Orthorhombic PbGeSnSSe2 from first principles

PbGeSnSSe2 was derived from Pb2SnSSe2 (I4mm; itself made from PbSe by substitution) by replacing 50% of the Pb by Ge in an ordered pattern.

How was it computed?
The geometry is from r2SCAN (our DFT code, 500 eV cutoff) under symmetry constraints. Single-point runs followed with the hybrid HSE06 (VASP). Values from PBEsol (our DFT code) follow a separate relaxation.

Computing times, on virtual CPUs of a shared AMD EPYC server
Method | k-points | One run
r2SCAN (our DFT code) | 4×4×4 | 98 s on 1 CPU
r2SCAN (VASP) | 4×4×4 | not given
PBEsol (our DFT code) | 4×4×4 | 41 s on 1 CPU
mBJ (VASP) | 4×4×4 | not given
HLE17 (VASP) | 4×4×4 | not given
B1WC (VASP) | 2×2×2 | not given
HSE06 (VASP) | 2×2×2 | not given
One run is the wall time to compute the 12-atom cell from scratch, at fixed geometry with those k-points, plus any analysis of its bands, orbitals and charges, which differs between methods.

A machine-learned potential finds that this structure, once disturbed, distorts and gains at least 32 meV per atom. Spin-orbit coupling is left out of the properties listed below, though the crystal holds Pb. The formation energy's elemental references include the S8 molecule.

Where are the atoms?
data_PbGeSnSSe2
_symmetry_space_group_name_H-M 'Amm2'
_symmetry_Int_Tables_number 38
_cell_length_a 5.946
_cell_length_b 5.922
_cell_length_c 18.053
_cell_angle_alpha 90
_cell_angle_beta 90
_cell_angle_gamma 90
loop_
_atom_site_label
_atom_site_fract_x
_atom_site_fract_y
_atom_site_fract_z
S1 0 0 0.8393
S2 0.5 0 0.3177
Se1 0.5 0 0.6616
Se2 0 0 0.1839
Se3 0 0 0.4982
Se4 0.5 0 0.9972
Sn1 0 0 0.987
Sn2 0.5 0 0.5068
Pb1 0 0 0.6618
Ge1 0.5 0 0.1862
Pb2 0.5 0 0.8369
Ge2 0 0 0.3236

What does the calculation predict?
Band gap (eV): r2SCAN gives 0.05, HSE06 gives 0.31, PBEsol gives 0.00
Formation energy (eV/atom): r2SCAN gives −0.374, PBEsol gives −0.372
Volume per atom (Å³): r2SCAN gives 26.49, PBEsol gives 24.73

The r2SCAN gap is so narrow that the bands may be crossed or inverted.

What is known of its stability?
The polar vibrations of monochalcogenides of Ge, Sn or Pb are sensitive to the pseudopotential, the basis and, with a narrow gap or none, the k-mesh. Under one functional, two programs can differ on them by tens of cm⁻¹, and even on whether the cell is stable, so a difference between methods needn't come from the functional. At 0 K, PBEsol finds it unstable, with imaginary vibration at the zone centre (down to 146i cm⁻¹).